Relaxed structures: MgCd2Zn3O6

In MgCd2Zn3O6, every Mg atom was replaced by Ni, Cu or Ge. Each began in the structure of MgCd2Zn3O6, and the atoms and the lattice relaxed within its symmetry.

MgCd2Zn3O6 (R3), relaxed in r2SCAN (our DFT code):
{"group": "R3", "cell": {"a": 5.815, "c": 16.166}, "sites": [["Cd", "3a", 0, 0, 0.1576], ["Cd", "3a", 0, 0, 0.8423], ["Mg", "3a", 0, 0, 0.4997], ["O", "3a", 0, 0, 0.022], ["O", "3a", 0, 0, 0.3754], ["O", "3a", 0, 0, 0.7045], ["O", "9b", 0.0338, 0.3539, 0.212], ["Zn", "9b", 0.0002, 0.3455, 0.9994]]}

MgCd2Zn3O6 (R3), relaxed in vdW-DF3-opt1 (Quantum ESPRESSO):
{"group": "R3", "cell": {"a": 5.793, "c": 16.213}, "sites": [["Cd", "3a", 0, 0, 0.1596], ["Cd", "3a", 0, 0, 0.8421], ["Mg", "3a", 0, 0, 0.5004], ["O", "3a", 0, 0, 0.2962], ["O", "3a", 0, 0, 0.6245], ["O", "3a", 0, 0, 0.9769], ["O", "9b", 0.012, 0.3132, 0.4541], ["Zn", "9b", 0.0116, 0.3345, 0.334]]}

MgCd2Zn3O6 (R3), relaxed in HISS (our DFT code):
{"group": "R3", "cell": {"a": 5.798, "c": 16.094}, "sites": [["Cd", "3a", 0, 0, 0.1592], ["Cd", "3a", 0, 0, 0.8401], ["Mg", "3a", 0, 0, 0.5001], ["O", "3a", 0, 0, 0.2961], ["O", "3a", 0, 0, 0.6253], ["O", "3a", 0, 0, 0.9753], ["O", "9b", 0.0102, 0.3128, 0.4552], ["Zn", "9b", 0.0005, 0.3437, 0.0007]]}

MgCd2Zn3O6 (R3), relaxed in HSE06 (our DFT code):
{"group": "R3", "cell": {"a": 5.834, "c": 16.185}, "sites": [["Cd", "3a", 0, 0, 0.1592], ["Cd", "3a", 0, 0, 0.8402], ["Mg", "3a", 0, 0, 0.5001], ["O", "3a", 0, 0, 0.2961], ["O", "3a", 0, 0, 0.6248], ["O", "3a", 0, 0, 0.9756], ["O", "9b", 0.0103, 0.3122, 0.4553], ["Zn", "9b", 0.0002, 0.3437, 0.0007]]}

MgCd2Zn3O6 (R3), relaxed in LDA (CP2K):
{"group": "R3", "cell": {"a": 5.747, "c": 16.172}, "sites": [["Cd", "3a", 0, 0, 0.1575], ["Cd", "3a", 0, 0, 0.8393], ["Mg", "3a", 0, 0, 0.4999], ["O", "3a", 0, 0, 0.0232], ["O", "3a", 0, 0, 0.3754], ["O", "3a", 0, 0, 0.7031], ["O", "9b", 0.0306, 0.3521, 0.2132], ["Zn", "9b", 0.002, 0.3447, 0.9993]]}

NiCd2Zn3O6 (R3), spin-polarized, relaxed in PBEsol (our DFT code):
{"group": "R3", "cell": {"a": 5.71, "c": 16.467}, "sites": [["Cd", "3a", 0, 0, 0.1583], ["Cd", "3a", 0, 0, 0.8415], ["Ni", "3a", 0, 0, 0.4916], ["O", "3a", 0, 0, 0.0255], ["O", "3a", 0, 0, 0.3725], ["O", "3a", 0, 0, 0.7083], ["O", "9b", 0.045, 0.3654, 0.2138], ["Zn", "9b", 0.014, 0.3393, 0.3323]]}

NiCd2Zn3O6 (R3), spin-polarized, relaxed in HISS (our DFT code):
{"group": "R3", "cell": {"a": 5.751, "c": 16.338}, "sites": [["Cd", "3a", 0, 0, 0.161], ["Cd", "3a", 0, 0, 0.8403], ["Ni", "3a", 0, 0, 0.4952], ["O", "3a", 0, 0, 0.0273], ["O", "3a", 0, 0, 0.3704], ["O", "3a", 0, 0, 0.7063], ["O", "9b", 0.0348, 0.359, 0.213], ["Zn", "9b", 0.0116, 0.3383, 0.3321]]}

NiCd2Zn3O6 (R3), spin-polarized, relaxed in HSE06 (our DFT code):
{"group": "R3", "cell": {"a": 5.782, "c": 16.453}, "sites": [["Cd", "3a", 0, 0, 0.1597], ["Cd", "3a", 0, 0, 0.8391], ["Ni", "3a", 0, 0, 0.5052], ["O", "3a", 0, 0, 0.2936], ["O", "3a", 0, 0, 0.6295], ["O", "3a", 0, 0, 0.9727], ["O", "9b", 0.0092, 0.3065, 0.4536], ["Zn", "9b", 0.005, 0.345, 0.0012]]}

CuCd2Zn3O6 (R3), spin-polarized, relaxed in PBEsol (our DFT code):
{"group": "R3", "cell": {"a": 5.732, "c": 16.413}, "sites": [["Cd", "3a", 0, 0, 0.1597], ["Cd", "3a", 0, 0, 0.8421], ["Cu", "3a", 0, 0, 0.5057], ["O", "3a", 0, 0, 0.2934], ["O", "3a", 0, 0, 0.6274], ["O", "3a", 0, 0, 0.9748], ["O", "9b", 0.0123, 0.3082, 0.4529], ["Zn", "9b", 0.0029, 0.346, 0.0007]]}

GeCd2Zn3O6 (R3), relaxed in PBEsol (our DFT code):
{"group": "R3", "cell": {"a": 5.695, "c": 17.218}, "sites": [["Cd", "3a", 0, 0, 0.1748], ["Cd", "3a", 0, 0, 0.8171], ["Ge", "3a", 0, 0, 0.501], ["O", "3a", 0, 0, 0.2982], ["O", "3a", 0, 0, 0.678], ["O", "3a", 0, 0, 0.9542], ["O", "9b", 0.0619, 0.364, 0.1155], ["Zn", "9b", 0.0019, 0.327, 0.998]]}

GeCd2Zn3O6 (R3), relaxed in vdW-DF3-opt1 (Quantum ESPRESSO):
{"group": "R3", "cell": {"a": 5.692, "c": 17.23}, "sites": [["Cd", "3a", 0, 0, 0.1826], ["Cd", "3a", 0, 0, 0.8252], ["Ge", "3a", 0, 0, 0.4995], ["O", "3a", 0, 0, 0.0458], ["O", "3a", 0, 0, 0.3217], ["O", "3a", 0, 0, 0.7016], ["O", "9b", 0.0314, 0.3964, 0.218], ["Zn", "9b", 0.0083, 0.3397, 0.6685]]}

GeCd2Zn3O6 (R3), relaxed in HISS (our DFT code):
{"group": "R3", "cell": {"a": 5.678, "c": 17.277}, "sites": [["Cd", "3a", 0, 0, 0.1741], ["Cd", "3a", 0, 0, 0.8156], ["Ge", "3a", 0, 0, 0.4995], ["O", "3a", 0, 0, 0.2967], ["O", "3a", 0, 0, 0.6803], ["O", "3a", 0, 0, 0.9545], ["O", "9b", 0.0644, 0.3656, 0.116], ["Zn", "9b", 0.0022, 0.3284, 0.9984]]}

GeCd2Zn3O6 (R3), relaxed in HSE06 (our DFT code):
{"group": "R3", "cell": {"a": 5.716, "c": 17.375}, "sites": [["Cd", "3a", 0, 0, 0.1745], ["Cd", "3a", 0, 0, 0.8155], ["Ge", "3a", 0, 0, 0.4996], ["O", "3a", 0, 0, 0.2972], ["O", "3a", 0, 0, 0.6796], ["O", "3a", 0, 0, 0.9546], ["O", "9b", 0.0638, 0.3652, 0.1161], ["Zn", "9b", 0.0021, 0.3279, 0.9983]]}

GeCd2Zn3O6 (R3), relaxed in LDA (CP2K):
{"group": "R3", "cell": {"a": 5.651, "c": 17.086}, "sites": [["Cd", "3a", 0, 0, 0.1818], ["Cd", "3a", 0, 0, 0.8256], ["Ge", "3a", 0, 0, 0.4995], ["O", "3a", 0, 0, 0.0456], ["O", "3a", 0, 0, 0.3214], ["O", "3a", 0, 0, 0.7016], ["O", "9b", 0.0309, 0.3005, 0.5515], ["Zn", "9b", 0.0079, 0.3395, 0.6686]]}
